Computed properties of SbInO3 (Cm)

This crystal was modelled from BiGaO3 (Cm) by replacing Bi by Sb, then replacing Ga by In.

How was it computed?
r2SCAN: meta-GGA DFT (VASP), gave the structure
HSE06: hybrid DFT (VASP), relaxed for itself

Computing times, on virtual CPUs of a shared Intel Xeon server
Method | k-points | One run
r2SCAN (VASP) | 6×6×5 | 76 s on 1 CPU
r2SCAN+rVV10 (VASP) | 6×6×5 | 2.5 min on 1 CPU
OFR2 (VASP) | 6×6×5 | 2 min on 1 CPU
HSE06 (VASP) | 4×4×4 | 6.6 min on 6 CPUs
DSH (VASP) | 4×4×3 | 2.8 min on 4 CPUs
RPA@r2SCAN (VASP) | n/a | 33 min on 16 CPUs
One run is the wall time to compute the 5-atom cell from scratch, at fixed geometry with those k-points, plus any analysis of its bands, orbitals and charges, which differs between methods. One run of DSH (VASP) leaves out the run for its permittivity. Semilocal runs correct the energies, forces and stresses of HSE06 (VASP) for a coarse k-mesh, and a single run's time leaves them out. The RPA's time for a cell covers about twenty starts of its program, on the primitive cell and several k-meshes, which count as one run.

The cell's proportions changed by 27% as it relaxed. To within 0.02 Å, the relaxed crystal has the higher symmetry R3m. In a test of crystals so near a higher symmetry, about one in twenty had stopped over 1 meV per atom short of its minimum. Spin-orbit coupling is left out of the properties listed below, though the crystal holds Sb. Optical values are for the mean permittivity over polarisations, from direct transitions, broadened by 0.1 eV or more, and lack excitons, local fields and phonons. They have a k-mesh of their own (16×16×14), which can leave them a few per cent off. For HSE06 they come from its own bands, often on a coarser mesh. The onset of absorption is not the band gap. In tests on known crystals, it was typically 23% too low in PBEsol and 8% too low in r2SCAN, but 9% too high with the hybrid HSE06. The HSE06 k-mesh is coarse, which can put its gap about 0.05 eV off. A review of the runs doubts the onset of strong absorption (10 per μm) from DSH (VASP), as the result may have an error that comes from the set-up or the analysis.

Where are the atoms?
The crystal is monoclinic (Cm). Its primitive cell in JSON:
{"lattice_angstrom": [[-3.0906, -2.9835, 0.0071], [-3.0906, 2.9835, 0.0071], [0.2032, 0.0, -4.2916]], "species": ["O", "O", "O", "In", "Sb"], "fractional": [[0.3687, 0.3687, 0.0927], [0.9251, 0.3687, 0.6489], [0.3687, 0.9251, 0.6489], [0.4437, 0.4437, 0.574], [0.0535, 0.0535, 0.9641]]}

What is known of its stability?
At 0 K, PBEsol in the program VASP finds no imaginary vibration at the zone centre, though the machine-learned potential MACE-MPA-0 finds it unstable, with imaginary vibration in a supercell of 40 atoms (down to 70i cm⁻¹). The RPA's numerical error is about 5 meV per atom in a crystal with a clear gap and 15 in one without, or at times three times that, so it doesn't resolve smaller differences. In RPA@r2SCAN (VASP), at the r2SCAN geometry, this crystal's formation energy from the elements is −1.565 eV/atom.

What does the calculation predict?
Band gap (eV): r2SCAN gives 3.43, HSE06 gives 4.12
Formation energy (eV/atom): r2SCAN gives −1.598, HSE06 gives −1.427
Volume per atom (Å³): r2SCAN gives 15.83, HSE06 gives 15.86
Onset of strong absorption (10 per μm), in eV: r2SCAN gives 4.23, HSE06 gives 5.06

In r2SCAN the gap is indirect; the valence edge is mainly O p; the conduction edge is mainly In s. The hybrid DSH in the program VASP disagrees on the onset of strong absorption (10 per μm), giving 6.53 eV.